Relaxed structures: C6H14F2N2O10Sn2

Hydrostatic pressure was applied to C6H14F2N2O10Sn2. The atoms and the lattice relaxed at each pressure.

C6H14F2N2O10Sn2 (P-1), relaxed in r2SCAN+rVV10:
{"group": "P-1", "cell": {"a": 5.919, "b": 7.511, "c": 8.039, "alpha": 101.5, "beta": 94.73, "gamma": 103.95}, "sites": [["C", "2i", 0.0125, 0.0679, 0.5855], ["C", "2i", 0.3353, 0.6274, 0.7364], ["C", "2i", 0.4962, 0.3047, 0.3897], ["F", "2i", 0.1478, 0.2234, 0.0113], ["H", "2i", 0.0339, 0.2111, 0.5685], ["H", "2i", 0.1387, 0.9704, 0.3478], ["H", "2i", 0.174, 0.8671, 0.0663], ["H", "2i", 0.2164, 0.927, 0.7032], ["H", "2i", 0.2369, 0.1451, 0.8147], ["H", "2i", 0.3535, 0.0459, 0.0615], ["H", "2i", 0.3728, 0.1128, 0.6383], ["N", "2i", 0.2253, 0.0634, 0.6934], ["O", "2i", 0.1491, 0.6784, 0.7364], ["O", "2i", 0.2982, 0.3436, 0.3764], ["O", "2i", 0.3377, 0.9339, 0.1065], ["O", "2i", 0.3983, 0.5247, 0.8275], ["O", "2i", 0.4366, 0.7767, 0.5044], ["Sn", "2i", 0.2107, 0.4836, 0.1763]]}

C6H14F2N2O10Sn2 (P-1), relaxed in rVV10:
{"group": "P-1", "cell": {"a": 6.048, "b": 7.587, "c": 8.02, "alpha": 100.37, "beta": 94.47, "gamma": 104.31}, "sites": [["C", "2i", 0.0135, 0.0661, 0.5858], ["C", "2i", 0.3276, 0.6243, 0.7326], ["C", "2i", 0.4962, 0.6933, 0.6053], ["F", "2i", 0.1478, 0.22, 0.0088], ["H", "2i", 0.0363, 0.2093, 0.5688], ["H", "2i", 0.1348, 0.9725, 0.3453], ["H", "2i", 0.1639, 0.8667, 0.0608], ["H", "2i", 0.2128, 0.9219, 0.7019], ["H", "2i", 0.2325, 0.1372, 0.8156], ["H", "2i", 0.3517, 0.0442, 0.0652], ["H", "2i", 0.3701, 0.1114, 0.638], ["N", "2i", 0.2232, 0.0589, 0.6932], ["O", "2i", 0.1427, 0.6731, 0.7297], ["O", "2i", 0.3058, 0.3404, 0.3789], ["O", "2i", 0.3282, 0.9254, 0.1017], ["O", "2i", 0.3885, 0.5232, 0.8289], ["O", "2i", 0.4289, 0.7726, 0.495], ["Sn", "2i", 0.2206, 0.4868, 0.1727]]}

C6H14F2N2O10Sn2 (P-1), at 1 GPa, relaxed in r2SCAN+rVV10:
{"group": "P-1", "cell": {"a": 5.904, "b": 7.37, "c": 7.934, "alpha": 101.52, "beta": 95.19, "gamma": 104.12}, "sites": [["C", "2i", 0.0132, 0.0692, 0.5867], ["C", "2i", 0.335, 0.6227, 0.7347], ["C", "2i", 0.4963, 0.3058, 0.3911], ["F", "2i", 0.142, 0.2208, 0.013], ["H", "2i", 0.0356, 0.2153, 0.5697], ["H", "2i", 0.1386, 0.9698, 0.3467], ["H", "2i", 0.1732, 0.8708, 0.0656], ["H", "2i", 0.215, 0.9246, 0.7061], ["H", "2i", 0.2395, 0.1479, 0.8191], ["H", "2i", 0.3621, 0.0486, 0.0613], ["H", "2i", 0.3744, 0.1127, 0.6405], ["N", "2i", 0.2264, 0.0639, 0.6963], ["O", "2i", 0.1469, 0.6722, 0.7327], ["O", "2i", 0.2975, 0.3445, 0.3774], ["O", "2i", 0.3402, 0.9333, 0.1053], ["O", "2i", 0.399, 0.5188, 0.8276], ["O", "2i", 0.4349, 0.7774, 0.5019], ["Sn", "2i", 0.2083, 0.4896, 0.1762]]}

C6H14F2N2O10Sn2 (P-1), at 1 GPa, relaxed in rVV10:
{"group": "P-1", "cell": {"a": 6.028, "b": 7.435, "c": 7.926, "alpha": 100.55, "beta": 94.81, "gamma": 104.49}, "sites": [["C", "2i", 0.0138, 0.0674, 0.587], ["C", "2i", 0.3269, 0.6191, 0.7303], ["C", "2i", 0.4964, 0.6926, 0.6042], ["F", "2i", 0.1411, 0.2177, 0.0112], ["H", "2i", 0.0384, 0.2138, 0.5704], ["H", "2i", 0.1357, 0.9718, 0.3446], ["H", "2i", 0.1652, 0.8698, 0.0599], ["H", "2i", 0.2096, 0.9186, 0.7046], ["H", "2i", 0.2333, 0.1394, 0.8203], ["H", "2i", 0.3622, 0.0466, 0.0654], ["H", "2i", 0.3711, 0.1105, 0.6409], ["N", "2i", 0.2232, 0.0589, 0.6963], ["O", "2i", 0.1396, 0.6662, 0.7253], ["O", "2i", 0.3047, 0.3406, 0.3795], ["O", "2i", 0.332, 0.9244, 0.1006], ["O", "2i", 0.3885, 0.5168, 0.828], ["O", "2i", 0.428, 0.7741, 0.4932], ["Sn", "2i", 0.219, 0.4936, 0.1734]]}

C6H14F2N2O10Sn2 (P-1), at 2 GPa, relaxed in r2SCAN+rVV10:
{"group": "P-1", "cell": {"a": 5.894, "b": 7.26, "c": 7.841, "alpha": 101.6, "beta": 95.45, "gamma": 104.21}, "sites": [["C", "2i", 0.0138, 0.0702, 0.5879], ["C", "2i", 0.334, 0.6189, 0.7328], ["C", "2i", 0.4968, 0.3062, 0.3924], ["F", "2i", 0.1377, 0.2183, 0.0149], ["H", "2i", 0.0371, 0.2187, 0.5712], ["H", "2i", 0.1385, 0.9692, 0.3453], ["H", "2i", 0.1724, 0.8728, 0.0642], ["H", "2i", 0.2129, 0.9218, 0.7082], ["H", "2i", 0.2411, 0.1493, 0.823], ["H", "2i", 0.3679, 0.0505, 0.0618], ["H", "2i", 0.3752, 0.1117, 0.6422], ["N", "2i", 0.2269, 0.0636, 0.6987], ["O", "2i", 0.1437, 0.6664, 0.7283], ["O", "2i", 0.2974, 0.3446, 0.3785], ["O", "2i", 0.3414, 0.9316, 0.1036], ["O", "2i", 0.3989, 0.5148, 0.8278], ["O", "2i", 0.4335, 0.7785, 0.4997], ["Sn", "2i", 0.2075, 0.4943, 0.1764]]}

C6H14F2N2O10Sn2 (P-1), at 2 GPa, relaxed in rVV10:
{"group": "P-1", "cell": {"a": 6.013, "b": 7.316, "c": 7.841, "alpha": 100.69, "beta": 95.08, "gamma": 104.62}, "sites": [["C", "2i", 0.014, 0.0684, 0.5882], ["C", "2i", 0.3266, 0.6152, 0.7285], ["C", "2i", 0.4969, 0.6926, 0.6032], ["F", "2i", 0.135, 0.2155, 0.0131], ["H", "2i", 0.0397, 0.2174, 0.572], ["H", "2i", 0.1365, 0.9716, 0.3439], ["H", "2i", 0.1665, 0.8736, 0.0592], ["H", "2i", 0.2068, 0.9156, 0.7068], ["H", "2i", 0.2337, 0.1408, 0.8243], ["H", "2i", 0.371, 0.0494, 0.0658], ["H", "2i", 0.3716, 0.1095, 0.6431], ["N", "2i", 0.223, 0.0587, 0.6989], ["O", "2i", 0.1373, 0.6602, 0.7211], ["O", "2i", 0.3036, 0.3403, 0.3801], ["O", "2i", 0.335, 0.9248, 0.1003], ["O", "2i", 0.3891, 0.5122, 0.8276], ["O", "2i", 0.4277, 0.7759, 0.4916], ["Sn", "2i", 0.2175, 0.499, 0.1739]]}

C6H14F2N2O10Sn2 (P-1), at 3 GPa, relaxed in r2SCAN+rVV10:
{"group": "P-1", "cell": {"a": 5.884, "b": 7.169, "c": 7.765, "alpha": 101.65, "beta": 95.74, "gamma": 104.41}, "sites": [["C", "2i", 0.0143, 0.071, 0.5889], ["C", "2i", 0.3336, 0.616, 0.7313], ["C", "2i", 0.4967, 0.3063, 0.3934], ["F", "2i", 0.1332, 0.2162, 0.016], ["H", "2i", 0.0389, 0.2216, 0.5723], ["H", "2i", 0.1385, 0.9689, 0.3445], ["H", "2i", 0.1723, 0.8767, 0.0641], ["H", "2i", 0.2109, 0.9196, 0.7103], ["H", "2i", 0.2428, 0.1509, 0.8262], ["H", "2i", 0.3739, 0.0533, 0.0618], ["H", "2i", 0.376, 0.1108, 0.6438], ["N", "2i", 0.2274, 0.0635, 0.7008], ["O", "2i", 0.1418, 0.6618, 0.725], ["O", "2i", 0.2968, 0.3441, 0.379], ["O", "2i", 0.3427, 0.933, 0.1038], ["O", "2i", 0.3992, 0.5115, 0.8277], ["O", "2i", 0.4325, 0.7793, 0.4977], ["Sn", "2i", 0.2065, 0.4982, 0.1764]]}

C6H14F2N2O10Sn2 (P-1), at 3 GPa, relaxed in rVV10:
{"group": "P-1", "cell": {"a": 6.001, "b": 7.219, "c": 7.764, "alpha": 100.79, "beta": 95.27, "gamma": 104.68}, "sites": [["C", "2i", 0.0142, 0.0692, 0.5892], ["C", "2i", 0.3263, 0.6122, 0.7269], ["C", "2i", 0.4973, 0.6927, 0.6025], ["F", "2i", 0.1298, 0.2134, 0.0149], ["H", "2i", 0.0409, 0.2204, 0.5733], ["H", "2i", 0.137, 0.9712, 0.3431], ["H", "2i", 0.1676, 0.8768, 0.0586], ["H", "2i", 0.2042, 0.9128, 0.7086], ["H", "2i", 0.2339, 0.1416, 0.8278], ["H", "2i", 0.3718, 0.1083, 0.645], ["H", "2i", 0.3777, 0.0518, 0.0663], ["N", "2i", 0.2227, 0.0581, 0.7011], ["O", "2i", 0.1348, 0.6548, 0.7171], ["O", "2i", 0.3027, 0.3398, 0.3805], ["O", "2i", 0.3371, 0.925, 0.0999], ["O", "2i", 0.3898, 0.5093, 0.828], ["O", "2i", 0.4274, 0.7775, 0.4902], ["Sn", "2i", 0.2164, 0.5034, 0.1741]]}
